FeCr3O7 (R-3)

The starting structure is that of ZnMn3O7 (R-3), with Zn replaced by Fe, and Mn replaced by Cr.

Method
VASP relaxed the atoms and the lattice in PBE+U, with PBE PAW potentials (O, Cr_pv, Fe_pv), a 520 eV cutoff, Gaussian smearing of 0.05 eV, U = 3.7 eV on Cr d, U = 5.3 eV on Fe d and 4×4×4 k-points along the computed cell's own vectors. r2SCAN was run once at that geometry, with no U, from the same starting spins. Its potential for Cr has the 3p shell in the core. The spins are collinear and spin–orbit coupling is left out, so no moment has an orbital part. An atom's moment is the part within a sphere round it, so the atoms' moments needn't add up to the cell's. In a test, such moments on V to Ni lay typically 0.2 to 0.4 μB from measured ordered moments. In a test, a search of spin orders like the one below ended with antiparallel spins for three in four known antiferromagnets, and with parallel ones for seven in eight ferromagnets.

Computing times, on virtual CPUs of a shared Intel Xeon server
Method | k-points | Work | Runs | Total CPU time
PBE+U (VASP) | 4×4×4 | 1 cell of 22 atoms, relaxed | 11 | 4.4 h
r2SCAN (VASP) | 4×4×4 | 1 cell of 22 atoms, fixed geometry | 1 | 35 min
A total includes any relaxation, mostly from another method's geometry, and further runs for band edges, spin states, other properties or references, whose cells and meshes can differ.

In a metal, r2SCAN tends to overstate moments. The PBE+U formation energy is against the pure elements, each relaxed by the same method but with no U on Cr or Fe. It includes the fitted corrections of Wang et al. (2021) that the Materials Project uses: −0.687 eV for each O, −1.999 eV for each Cr and −2.256 eV for each Fe. In a test on known compounds, such values lay typically 0.05 eV per atom from measured enthalpies, and over 0.18 in one case of ten. It doesn't show whether the crystal is stable against other compounds.

Results
Property | Method and value
Net spin moment of the 22-atom cell | PBE+U gives 4.00 μB, r2SCAN gives 3.99 μB
Formation energy | PBE+U gives −1.941 eV/atom
Volume | PBE+U gives 11.65 Å³ per atom

In PBE+U the state given has antiparallel spins that don't cancel, and no gap or one of under 0.1 eV. Its spins started with sizes of 4 μB on Cr and 5 μB on Fe. The crystal was first relaxed from a start with parallel spins, and two other patterns of signs were then tried at that geometry. The lower lay 8 meV per atom of Cr or Fe below the first state, so it was relaxed in its turn and is the one given. The first had parallel spins, with a net moment of 24.00 μB for this cell. So small a difference leaves the true order open. The relaxation kept the symmetry of the atoms and their starting spins. Any distortions of under 0.02 Å were then averaged out.

Structure
The crystal is trigonal, R-3 (No. 148, hexagonal axes), with a = 7.833 Å, c = 14.469 Å. These and the sites are of the conventional cell, and the computed one has 22 atoms.

Element | Site | Position | Spin moment in PBE+U (μB) | Spin moment in r2SCAN (μB)
O | 18f | 0.0973, 0.6237, 0.0615 | −0.23 | −0.17
O | 18f | 0.2466, 0.0500, 0.0752 | −0.16 | −0.17
O | 6c | 0, 0, 0.2598 | −0.12 | −0.12
Cr | 18f | 0.1389, 0.4200, 0.0009 | 2.53 | 2.40
Fe | 6c | 0, 0, 0.1245 | −4.21 | −3.97